Cd2BiPS6 (Cmc21)

This crystal was derived from Ca2BiAsO6 (Cmc21) by replacing As by P, then replacing Ca by Cd, then replacing O by S.

PBEsol: plane-wave DFT (VASP), gave the structure
HSE06: hybrid DFT (VASP), at the PBEsol geometry

Computing times, on virtual CPUs of a shared Intel Xeon server
Method | k-points | One run
PBEsol (VASP) | 3×3×3 | not given
r2SCAN (GPAW) | 3×3×3 | 15 min on 8 CPUs
B3LYP (VASP) | 2×2×2 | not given
HSE06 (VASP) | 2×2×2 | not given
One run is the wall time to compute the 20-atom cell from scratch, at fixed geometry with those k-points, plus any analysis of its bands, orbitals and charges, which differs between methods.

A machine-learned potential finds that this structure, once disturbed, distorts and gains at least 15 meV per atom. Spin-orbit coupling is left out of the properties listed below, though the crystal holds Bi. The formation energy's elemental references include orthorhombic P and the S8 molecule.

The crystal is orthorhombic (Cmc21). Its primitive cell in extended XYZ format, in Å:
20
Lattice="5.2948 -6.6107 0 5.2948 6.6107 0 0 0 6.7123" pbc="T T T"
S 5.295 -6.435 5.911
S 5.295 6.435 2.555
S 5.295 -3.838 1.457
S 5.295 3.838 4.813
S 6.948 0.134 1.897
S 3.641 -0.134 5.253
S 3.641 0.134 1.897
S 6.948 -0.134 5.253
S 6.952 -3.622 5.219
S 3.638 3.622 1.862
S 3.638 -3.622 5.219
S 6.952 3.622 1.862
Cd 2.038 1.073 3.619
Cd 8.552 -1.073 0.263
Cd 8.552 1.073 3.619
Cd 2.038 -1.073 0.263
P 5.295 -4.359 6.231
P 5.295 4.359 2.875
Bi 5.295 -1.409 3.568
Bi 5.295 1.409 0.212

Property | PBEsol | HSE06
Band gap (eV) | 1.06 | 1.94
Formation energy (eV/atom) | −0.343 | n/a
Volume per atom (Å³) | 23.49 | n/a
Harmonic-mean electron mass (m_e) | 0.605 | n/a

In PBEsol the gap is direct; the valence edge is mainly S p; the conduction edge is mainly Bi p and S p. AK13 in the program VASP disagrees on the harmonic-mean electron mass, giving 0.796 m_e. The machine-learned potential SevenNet-0+D3(BJ) disagrees on the formation energy, giving −0.472 eV/atom.

At 0 K, the machine-learned potential SevenNet-0+D3(BJ) finds a vibration that is very soft or unstable.